Relaxed structures: Hg2STe

Films of Hg2STe with (11-20) faces were cut to different thicknesses. Each has the bulk's composition, and bare surfaces. Indices refer to the conventional cell of the ordered crystal (R3m). On the cubic axes of the simpler crystal in which S and Te aren't told apart, (11-20) is of the type {110}. The in-plane lattice was held at the bulk's, and all atoms relaxed.

The (11-20) surface of Hg2STe (R3m), 4.4 Å film, relaxed in PBEsol (GPAW):
8
Lattice="7.6264 0.0013 0 -2.5189 7.1594 0 0 0 15.1921" pbc="T T F"
Te 6.191 0.994 6.084
S 1.083 4.628 6.509
Hg 1.418 7.03 7.208
Hg -1.013 3.459 7.252
Hg -2.273 7.039 7.94
Hg 2.677 3.451 7.984
S 2.342 1.049 8.683
Te 4.932 4.573 9.108

The (11-20) surface of Hg2STe (R3m), 4.4 Å film, relaxed in AM05 (SIESTA):
8
Lattice="7.6563 -0.0084 0 -2.5378 7.2133 0 0 0 15.1921" pbc="T T F"
Te 6.2 1.001 6.09
S 1.091 4.665 6.471
Hg 1.396 7.051 7.239
Hg -0.999 3.498 7.263
Hg -2.268 7.105 7.929
Hg 2.665 3.445 7.953
S 2.36 1.059 8.721
Te 4.931 4.607 9.102

The (11-20) surface of Hg2STe (R3m), 6.6 Å film, relaxed in PBEsol (GPAW):
12
Lattice="7.6264 0.0013 0 -2.5189 7.1594 0 0 0 17.3842" pbc="T T F"
Te 6.35 0.826 6.176
S 1.242 4.568 6.51
Hg -0.924 3.435 6.884
Hg 1.408 7.015 7.059
Hg 7.475 0.229 8.692
S 2.359 1.027 8.692
Hg 2.261 3.67 8.692
Te 4.935 4.559 8.692
Hg 1.408 7.015 10.325
Hg -0.924 3.435 10.5
S 1.242 4.568 10.874
Te 6.35 0.826 11.209

The (11-20) surface of Hg2STe (R3m), 6.6 Å film, relaxed in AM05 (SIESTA):
12
Lattice="7.6563 -0.0084 0 -2.5378 7.2133 0 0 0 17.3842" pbc="T T F"
Te 6.354 0.834 6.157
S 1.275 4.583 6.495
Hg -0.903 3.46 6.917
Hg 1.387 7.029 7.088
Hg 7.451 0.27 8.692
S 2.357 1.033 8.692
Hg 2.266 3.696 8.692
Te 4.959 4.615 8.692
Hg 1.387 7.029 10.296
Hg -0.903 3.46 10.467
S 1.275 4.583 10.889
Te 6.354 0.834 11.228

The (11-20) surface of Hg2STe (R3m), 8.8 Å film, relaxed in PBEsol (GPAW):
16
Lattice="7.6264 0.0013 0 -2.5189 7.1594 0 0 0 19.5763" pbc="T T F"
Te 6.239 0.91 6.025
S 1.185 4.587 6.579
Hg -0.963 3.408 7.085
Hg 1.466 7.019 7.228
Hg 0.091 0.093 8.211
Hg 2.449 3.514 8.444
S 2.412 0.974 8.82
Te 4.998 4.558 8.938
Te 6.257 0.978 10.638
S 1.153 4.554 10.756
Hg 1.189 7.093 11.132
Hg -1.168 3.673 11.365
Hg 2.726 3.439 12.348
Hg -2.223 6.988 12.492
S 2.444 1.007 12.998
Te 4.979 4.489 13.551

The (11-20) surface of Hg2STe (R3m), 8.8 Å film, relaxed in AM05 (SIESTA):
16
Lattice="7.6563 -0.0084 0 -2.5378 7.2133 0 0 0 19.5763" pbc="T T F"
Te 6.258 0.887 6.024
S 1.236 4.599 6.548
Hg -0.904 3.41 7.062
Hg 1.455 7.017 7.265
Hg 0.035 0.14 8.286
Hg 2.396 3.588 8.544
S 2.415 0.996 8.819
Te 5.024 4.582 8.88
Te 6.293 0.975 10.697
S 1.146 4.602 10.757
Hg 1.127 7.194 11.032
Hg -1.234 3.746 11.29
Hg 2.724 3.41 12.311
Hg -2.173 7.016 12.515
S 2.505 0.992 13.029
Te 4.989 4.493 13.553
